Relaxed structures: HfSnS2Te2

One point defect at a time was put into HfSnS2Te2: S vacancy (next to 3 Hf); Te-on-S antisite (next to 3 Hf); Sn-on-Hf antisite. The perfect cell has 24 atoms. Its lattice was held, and the atoms relaxed.

HfSnS2Te2 (P3m1), relaxed in r2SCAN+D3(BJ) (our DFT code):
{"group": "P3m1", "cell": {"a": 3.834, "c": 12.909}, "sites": [["Hf", "1c", "2/3", "1/3", 0.8888], ["S", "1a", 0, 0, 0.4975], ["S", "1a", 0, 0, 0.9868], ["Sn", "1b", "1/3", "2/3", 0.3873], ["Te", "1b", "1/3", "2/3", 0.7446], ["Te", "1c", "2/3", "1/3", 0.2449]]}

HfSnS2Te2 (P3m1), relaxed in rVV10 (our DFT code):
{"group": "P3m1", "cell": {"a": 3.88, "c": 12.939}, "sites": [["Hf", "1c", "2/3", "1/3", 0.112], ["S", "1a", 0, 0, 0.014], ["S", "1a", 0, 0, 0.4955], ["Sn", "1b", "1/3", "2/3", 0.6081], ["Te", "1b", "1/3", "2/3", 0.259], ["Te", "1c", "2/3", "1/3", 0.7613]]}

HfSnS2Te2 (P3m1), relaxed in optB88-vdW (CP2K):
{"group": "P3m1", "cell": {"a": 3.886, "c": 12.922}, "sites": [["Hf", "1a", 0, 0, 0.1109], ["S", "1b", "1/3", "2/3", 0.0131], ["S", "1b", "1/3", "2/3", 0.4976], ["Sn", "1c", "2/3", "1/3", 0.6117], ["Te", "1a", 0, 0, 0.7612], ["Te", "1c", "2/3", "1/3", 0.2554]]}

A neutral S vacancy (next to 3 Hf) in HfSnS2Te2 (P3m1), 24-atom cell, relaxed in r2SCAN+D3(BJ) (our DFT code):
{"group": "P3m1", "cell": {"a": 7.669, "c": 12.909}, "sites": [["Hf", "1b", "1/3", "2/3", 0.8878], ["Hf", "3d", 0.3411, 0.1705, 0.8877], ["S", "1a", 0, 0, 0.4974], ["S", "3d", 0.5002, 0.0003, 0.4973], ["S", "3d", 0.501, 0.0019, 0.9882], ["Sn", "1c", "2/3", "1/3", 0.386], ["Sn", "3d", 0.1666, 0.3331, 0.3869], ["Te", "1b", "1/3", "2/3", 0.2449], ["Te", "1c", "2/3", "1/3", 0.7432], ["Te", "3d", 0.1652, 0.3304, 0.7479], ["Te", "3d", 0.3317, 0.1659, 0.2436]]}

A neutral S vacancy (next to 3 Hf) in HfSnS2Te2 (P3m1), 24-atom cell, relaxed in rVV10 (our DFT code):
{"group": "P3m1", "cell": {"a": 7.76, "c": 12.939}, "sites": [["Hf", "1b", "1/3", "2/3", 0.8876], ["Hf", "3d", 0.3504, 0.1752, 0.8853], ["S", "1a", 0, 0, 0.5041], ["S", "3d", 0.0031, 0.5015, 0.5053], ["S", "3d", 0.5007, 0.0014, 0.9878], ["Sn", "1c", "2/3", "1/3", 0.3926], ["Sn", "3d", 0.1666, 0.3331, 0.3911], ["Te", "1b", "1/3", "2/3", 0.2378], ["Te", "1c", "2/3", "1/3", 0.7359], ["Te", "3d", 0.1639, 0.3279, 0.7462], ["Te", "3d", 0.333, 0.1665, 0.2362]]}

A neutral S vacancy (next to 3 Hf) in HfSnS2Te2 (P3m1), 24-atom cell, relaxed in optB88-vdW (CP2K):
{"group": "P3m1", "cell": {"a": 7.771, "c": 12.922}, "sites": [["Hf", "1b", "1/3", "2/3", 0.8877], ["Hf", "3d", 0.3524, 0.1762, 0.8851], ["S", "1a", 0, 0, 0.5035], ["S", "3d", 0.003, 0.5015, 0.5043], ["S", "3d", 0.5009, 0.0019, 0.9877], ["Sn", "1c", "2/3", "1/3", 0.3897], ["Sn", "3d", 0.1666, 0.3331, 0.389], ["Te", "1b", "1/3", "2/3", 0.2392], ["Te", "1c", "2/3", "1/3", 0.7368], ["Te", "3d", 0.1642, 0.3283, 0.7487], ["Te", "3d", 0.3322, 0.1661, 0.2376]]}

A neutral Te-on-S antisite (next to 3 Hf) in HfSnS2Te2 (P3m1), 24-atom cell, relaxed in r2SCAN+D3(BJ) (our DFT code):
{"group": "P3m1", "cell": {"a": 7.669, "c": 12.909}, "sites": [["Hf", "1b", "1/3", "2/3", 0.883], ["Hf", "3d", 0.3422, 0.1711, 0.8805], ["S", "1a", 0, 0, 0.4997], ["S", "3d", 0, 0.5, 0.9808], ["S", "3d", 0.0031, 0.5015, 0.5016], ["Sn", "1c", "2/3", "1/3", 0.3949], ["Sn", "3d", 0.1667, 0.3334, 0.3896], ["Te", "1a", 0, 0, 0.0154], ["Te", "1b", "1/3", "2/3", 0.2471], ["Te", "1c", "2/3", "1/3", 0.7344], ["Te", "3d", 0.1659, 0.3318, 0.7395], ["Te", "3d", 0.3393, 0.1696, 0.2498]]}

A neutral Te-on-S antisite (next to 3 Hf) in HfSnS2Te2 (P3m1), 24-atom cell, relaxed in rVV10 (our DFT code):
{"group": "P3m1", "cell": {"a": 7.76, "c": 12.939}, "sites": [["Hf", "1b", "1/3", "2/3", 0.8827], ["Hf", "3d", 0.3428, 0.1714, 0.8803], ["S", "1a", 0, 0, 0.5047], ["S", "3d", 0.0002, 0.5001, 0.9809], ["S", "3d", 0.0027, 0.5014, 0.5079], ["Sn", "1c", "2/3", "1/3", 0.4022], ["Sn", "3d", 0.1664, 0.3328, 0.3921], ["Te", "1a", 0, 0, 0.0166], ["Te", "1b", "1/3", "2/3", 0.237], ["Te", "1c", "2/3", "1/3", 0.7315], ["Te", "3d", 0.1657, 0.3315, 0.7369], ["Te", "3d", 0.3469, 0.1734, 0.2436]]}

A neutral Te-on-S antisite (next to 3 Hf) in HfSnS2Te2 (P3m1), 24-atom cell, relaxed in optB88-vdW (CP2K):
{"group": "P3m1", "cell": {"a": 7.771, "c": 12.922}, "sites": [["Hf", "1b", "1/3", "2/3", 0.8817], ["Hf", "3d", 0.3431, 0.1715, 0.8794], ["S", "1a", 0, 0, 0.5049], ["S", "3d", 0.0036, 0.5018, 0.5076], ["S", "3d", 0.5, 0.0001, 0.9801], ["Sn", "1c", "2/3", "1/3", 0.3994], ["Sn", "3d", 0.1665, 0.333, 0.3908], ["Te", "1a", 0, 0, 0.0141], ["Te", "1b", "1/3", "2/3", 0.2405], ["Te", "1c", "2/3", "1/3", 0.7332], ["Te", "3d", 0.1659, 0.3318, 0.7385], ["Te", "3d", 0.3436, 0.1718, 0.2456]]}

A neutral Sn-on-Hf antisite in HfSnS2Te2 (P3m1), 24-atom cell, relaxed in r2SCAN+D3(BJ) (our DFT code):
{"group": "P3m1", "cell": {"a": 7.669, "c": 12.909}, "sites": [["Hf", "3d", 0.0047, 0.5023, 0.8981], ["S", "1c", "2/3", "1/3", 0.4955], ["S", "1c", "2/3", "1/3", 0.9935], ["S", "3d", 0.1639, 0.3279, 0.9884], ["S", "3d", 0.1664, 0.3328, 0.4969], ["Sn", "1a", 0, 0, 0.8613], ["Sn", "1b", "1/3", "2/3", 0.3875], ["Sn", "3d", 0.3326, 0.1663, 0.3861], ["Te", "1a", 0, 0, 0.2421], ["Te", "1b", "1/3", "2/3", 0.7504], ["Te", "3d", 0.0009, 0.5004, 0.2433], ["Te", "3d", 0.3602, 0.1801, 0.7437]]}

A neutral Sn-on-Hf antisite in HfSnS2Te2 (P3m1), 24-atom cell, relaxed in rVV10 (our DFT code):
{"group": "P3m1", "cell": {"a": 7.76, "c": 12.939}, "sites": [["Hf", "3d", 0.0061, 0.503, 0.8983], ["S", "1c", "2/3", "1/3", 0.5007], ["S", "1c", "2/3", "1/3", 0.9924], ["S", "3d", 0.1657, 0.3314, 0.5034], ["S", "3d", 0.1674, 0.3347, 0.9896], ["Sn", "1a", 0, 0, 0.8599], ["Sn", "1b", "1/3", "2/3", 0.3931], ["Sn", "3d", 0.3325, 0.1662, 0.3892], ["Te", "1a", 0, 0, 0.2358], ["Te", "1b", "1/3", "2/3", 0.7453], ["Te", "3d", 0.0028, 0.5014, 0.238], ["Te", "3d", 0.3645, 0.1822, 0.7393]]}

A neutral Sn-on-Hf antisite in HfSnS2Te2 (P3m1), 24-atom cell, relaxed in optB88-vdW (CP2K):
{"group": "P3m1", "cell": {"a": 7.771, "c": 12.922}, "sites": [["Hf", "3d", 0.3392, 0.1696, 0.8971], ["S", "1a", 0, 0, 0.5009], ["S", "1a", 0, 0, 0.9917], ["S", "3d", 0.0019, 0.5009, 0.5028], ["S", "3d", 0.5034, 0.0069, 0.9901], ["Sn", "1b", "1/3", "2/3", 0.8604], ["Sn", "1c", "2/3", "1/3", 0.3904], ["Sn", "3d", 0.1671, 0.3341, 0.3874], ["Te", "1b", "1/3", "2/3", 0.2367], ["Te", "1c", "2/3", "1/3", 0.7468], ["Te", "3d", 0.1522, 0.3045, 0.7413], ["Te", "3d", 0.335, 0.1675, 0.239]]}
